Relaxed structures: TiMo8

In TiMo8, every Ti atom was replaced by Al, Ni, Cu or Hf. Each began in the structure of TiMo8, and the atoms and the lattice relaxed within its symmetry.

TiMo8 (I4/mmm), relaxed in PBEsol (our DFT code):
{"group": "I4/mmm", "cell": {"a": 9.384, "c": 3.128}, "sites": [["Mo", "8h", 0.1683, 0.1683, 0.5], ["Mo", "8i", 0, 0.3327, 0], ["Ti", "2a", 0, 0, 0]]}

TiMo8 (I4/mmm), relaxed in SG4 (VASP):
{"group": "I4/mmm", "cell": {"a": 9.395, "c": 3.131}, "sites": [["Mo", "8h", 0.1684, 0.1684, 0.5], ["Mo", "8i", 0, 0.3327, 0], ["Ti", "2a", 0, 0, 0]]}

TiMo8 (I4/mmm), relaxed in HISS (our DFT code):
{"group": "I4/mmm", "cell": {"a": 9.392, "c": 3.126}, "sites": [["Mo", "8h", 0.1693, 0.1693, 0.5], ["Mo", "8i", 0, 0.3326, 0], ["Ti", "2a", 0, 0, 0]]}

TiMo8 (I4/mmm), relaxed in HSE06 (our DFT code):
{"group": "I4/mmm", "cell": {"a": 9.41, "c": 3.132}, "sites": [["Mo", "8h", 0.169, 0.169, 0.5], ["Mo", "8i", 0, 0.3327, 0], ["Ti", "2a", 0, 0, 0]]}

AlMo8 (I4/mmm), relaxed in PBEsol (our DFT code):
{"group": "I4/mmm", "cell": {"a": 9.362, "c": 3.124}, "sites": [["Al", "2a", 0, 0, 0], ["Mo", "8h", 0.1693, 0.1693, 0.5], ["Mo", "8i", 0, 0.3297, 0]]}

AlMo8 (I4/mmm), relaxed in SG4 (VASP):
{"group": "I4/mmm", "cell": {"a": 9.371, "c": 3.126}, "sites": [["Al", "2a", 0, 0, 0], ["Mo", "8h", 0.1693, 0.1693, 0.5], ["Mo", "8i", 0, 0.3297, 0]]}

AlMo8 (I4/mmm), relaxed in HSE06 (our DFT code):
{"group": "I4/mmm", "cell": {"a": 9.383, "c": 3.126}, "sites": [["Al", "2a", 0, 0, 0], ["Mo", "8h", 0.1699, 0.1699, 0.5], ["Mo", "8i", 0, 0.3293, 0]]}

NiMo8 (I4/mmm), relaxed in PBEsol (our DFT code):
{"group": "I4/mmm", "cell": {"a": 9.233, "c": 3.141}, "sites": [["Mo", "8h", 0.165, 0.165, 0.5], ["Mo", "8i", 0, 0.3289, 0], ["Ni", "2a", 0, 0, 0]]}

NiMo8 (I4/mmm), relaxed in SG4 (VASP):
{"group": "I4/mmm", "cell": {"a": 9.243, "c": 3.143}, "sites": [["Mo", "8h", 0.1649, 0.1649, 0.5], ["Mo", "8i", 0, 0.3291, 0], ["Ni", "2a", 0, 0, 0]]}

NiMo8 (I4/mmm), relaxed in HSE06 (our DFT code):
{"group": "I4/mmm", "cell": {"a": 9.255, "c": 3.141}, "sites": [["Mo", "8h", 0.1638, 0.1638, 0.5], ["Mo", "8i", 0, 0.3288, 0], ["Ni", "2a", 0, 0, 0]]}

CuMo8 (I4/mmm), relaxed in PBEsol (our DFT code):
{"group": "I4/mmm", "cell": {"a": 9.289, "c": 3.127}, "sites": [["Cu", "2a", 0, 0, 0], ["Mo", "8h", 0.1669, 0.1669, 0.5], ["Mo", "8i", 0, 0.3299, 0]]}

CuMo8 (I4/mmm), relaxed in SG4 (VASP):
{"group": "I4/mmm", "cell": {"a": 9.3, "c": 3.129}, "sites": [["Cu", "2a", 0, 0, 0], ["Mo", "8h", 0.167, 0.167, 0.5], ["Mo", "8i", 0, 0.33, 0]]}

CuMo8 (I4/mmm), relaxed in HSE06 (our DFT code):
{"group": "I4/mmm", "cell": {"a": 9.327, "c": 3.127}, "sites": [["Cu", "2a", 0, 0, 0], ["Mo", "8h", 0.1682, 0.1682, 0.5], ["Mo", "8i", 0, 0.3305, 0]]}

HfMo8 (I4/mmm), relaxed in PBEsol (our DFT code):
{"group": "I4/mmm", "cell": {"a": 9.489, "c": 3.157}, "sites": [["Hf", "2a", 0, 0, 0], ["Mo", "8h", 0.1718, 0.1718, 0.5], ["Mo", "8i", 0, 0.3352, 0]]}

HfMo8 (I4/mmm), relaxed in SG4 (VASP):
{"group": "I4/mmm", "cell": {"a": 9.498, "c": 3.159}, "sites": [["Hf", "2a", 0, 0, 0], ["Mo", "8h", 0.1717, 0.1717, 0.5], ["Mo", "8i", 0, 0.3351, 0]]}

HfMo8 (I4/mmm), relaxed in HISS (our DFT code):
{"group": "I4/mmm", "cell": {"a": 9.509, "c": 3.156}, "sites": [["Hf", "2a", 0, 0, 0], ["Mo", "8h", 0.1729, 0.1729, 0.5], ["Mo", "8i", 0, 0.3352, 0]]}

HfMo8 (I4/mmm), relaxed in HSE06 (our DFT code):
{"group": "I4/mmm", "cell": {"a": 9.525, "c": 3.162}, "sites": [["Hf", "2a", 0, 0, 0], ["Mo", "8h", 0.1726, 0.1726, 0.5], ["Mo", "8i", 0, 0.3352, 0]]}

CuMo8 (I4/mmm), held on the lattice of TiMo8, relaxed in r2SCAN (our DFT code):
{"group": "I4/mmm", "cell": {"a": 9.453, "c": 3.149}, "sites": [["Cu", "2a", 0, 0, 0], ["Mo", "8h", 0.1678, 0.1678, 0.5], ["Mo", "8i", 0, 0.3301, 0]]}

CuMo8 (I4/mmm), held on the lattice of TiMo8, relaxed in PBEsol (our DFT code):
{"group": "I4/mmm", "cell": {"a": 9.384, "c": 3.128}, "sites": [["Cu", "2a", 0, 0, 0], ["Mo", "8h", 0.1675, 0.1675, 0.5], ["Mo", "8i", 0, 0.3301, 0]]}

CuMo8 (I4/mmm), held on the lattice of TiMo8, relaxed in SG4 (VASP):
{"group": "I4/mmm", "cell": {"a": 9.395, "c": 3.131}, "sites": [["Cu", "2a", 0, 0, 0], ["Mo", "8h", 0.1675, 0.1675, 0.5], ["Mo", "8i", 0, 0.3302, 0]]}

CuMo8 (I4/mmm), held on the lattice of TiMo8, relaxed in HSE06 (our DFT code):
{"group": "I4/mmm", "cell": {"a": 9.41, "c": 3.132}, "sites": [["Cu", "2a", 0, 0, 0], ["Mo", "8h", 0.1688, 0.1688, 0.5], ["Mo", "8i", 0, 0.3308, 0]]}
